Relaxed structures: TlInN2

One point defect at a time was put into TlInN2: Tl-on-In antisite (site 2 of 2); In-on-Tl antisite (site 2 of 2); N interstitial. The perfect cell has 32 atoms. Its lattice was held, and the atoms relaxed.

TlInN2 (P3m1), relaxed in PBEsol (Quantum ESPRESSO):
{"group": "P3m1", "cell": {"a": 3.598, "c": 11.679}, "sites": [["In", "1a", 0, 0, 0.7457], ["In", "1c", "2/3", "1/3", 0.5048], ["N", "1a", 0, 0, 0.0611], ["N", "1a", 0, 0, 0.5605], ["N", "1c", "2/3", "1/3", 0.3203], ["N", "1c", "2/3", "1/3", 0.8004], ["Tl", "1a", 0, 0, 0.2531], ["Tl", "1c", "2/3", "1/3", 0.9941]]}

A neutral Tl-on-In antisite (site 2 of 2) in TlInN2 (P3m1), 32-atom cell, relaxed in PBEsol (Quantum ESPRESSO):
{"group": "P3m1", "cell": {"a": 7.195, "c": 11.679}, "sites": [["In", "1a", 0, 0, 0.2544], ["In", "3d", 0.3328, 0.1664, 0.4954], ["In", "3d", 0.5002, 0.0005, 0.2526], ["N", "1a", 0, 0, 0.4398], ["N", "1a", 0, 0, 0.9383], ["N", "1b", "1/3", "2/3", 0.1991], ["N", "1b", "1/3", "2/3", 0.6871], ["N", "3d", 0.3325, 0.1662, 0.199], ["N", "3d", 0.3333, 0.1667, 0.6797], ["N", "3d", 0.5004, 0.0007, 0.9398], ["N", "3d", 0.5049, 0.0098, 0.437], ["Tl", "1a", 0, 0, 0.7468], ["Tl", "1b", "1/3", "2/3", 0.0053], ["Tl", "1b", "1/3", "2/3", 0.4959], ["Tl", "3d", 0.3325, 0.1662, 0.006], ["Tl", "3d", 0.5012, 0.0023, 0.7483]]}

A neutral In-on-Tl antisite (site 2 of 2) in TlInN2 (P3m1), 32-atom cell, relaxed in PBEsol (Quantum ESPRESSO):
{"group": "P3m1", "cell": {"a": 7.195, "c": 11.679}, "sites": [["In", "1b", "1/3", "2/3", 0.2547], ["In", "1b", "1/3", "2/3", 0.7462], ["In", "1c", "2/3", "1/3", 0.4949], ["In", "3d", 0.167, 0.3339, 0.497], ["In", "3d", 0.3326, 0.1663, 0.2543], ["N", "1b", "1/3", "2/3", 0.4399], ["N", "1b", "1/3", "2/3", 0.9316], ["N", "1c", "2/3", "1/3", 0.2003], ["N", "1c", "2/3", "1/3", 0.6792], ["N", "3d", 0.1669, 0.3339, 0.1987], ["N", "3d", 0.1715, 0.343, 0.6823], ["N", "3d", 0.3323, 0.1661, 0.4401], ["N", "3d", 0.3334, 0.1667, 0.9389], ["Tl", "1c", "2/3", "1/3", 0.0061], ["Tl", "3d", 0.1678, 0.3356, 0.0046], ["Tl", "3d", 0.3327, 0.1664, 0.7465]]}

A neutral N interstitial in TlInN2 (P3m1), 32-atom cell, spin-polarized, relaxed in PBEsol (Quantum ESPRESSO):
33
Lattice="7.1953 0 0 -3.5976 6.2313 0 0 0 11.6793" pbc="T T T"
Tl 5.36 1.054 0.049
Tl -0.046 4.199 0.043
Tl 3.57 4.199 0.043
N 1.762 1.61 1.825
N 5.36 1.054 2.324
N -0.068 4.177 2.305
N 3.592 4.177 2.305
N 1.762 0.618 2.644
In 5.36 3.13 2.959
In 1.762 3.37 3.009
In 0.124 6.141 3.087
In 3.4 6.141 3.087
N 1.762 3.114 5.123
N 5.36 3.113 5.108
N -0.004 6.218 5.207
N 3.528 6.218 5.207
In 1.762 1.027 5.752
In 5.36 1.072 5.835
In -0.053 4.13 5.801
In 3.577 4.13 5.801
N 1.762 1.066 7.909
N -0.074 4.161 7.919
N 3.598 4.161 7.919
N 5.36 1.081 7.955
Tl 1.762 3.176 8.619
Tl 3.572 0.006 8.658
Tl 7.148 0.006 8.658
Tl 5.36 3.13 8.775
N 1.762 3.29 10.842
N 3.587 0.021 10.905
N 7.132 0.021 10.905
N 5.36 3.137 10.999
Tl 1.762 1.151 11.288
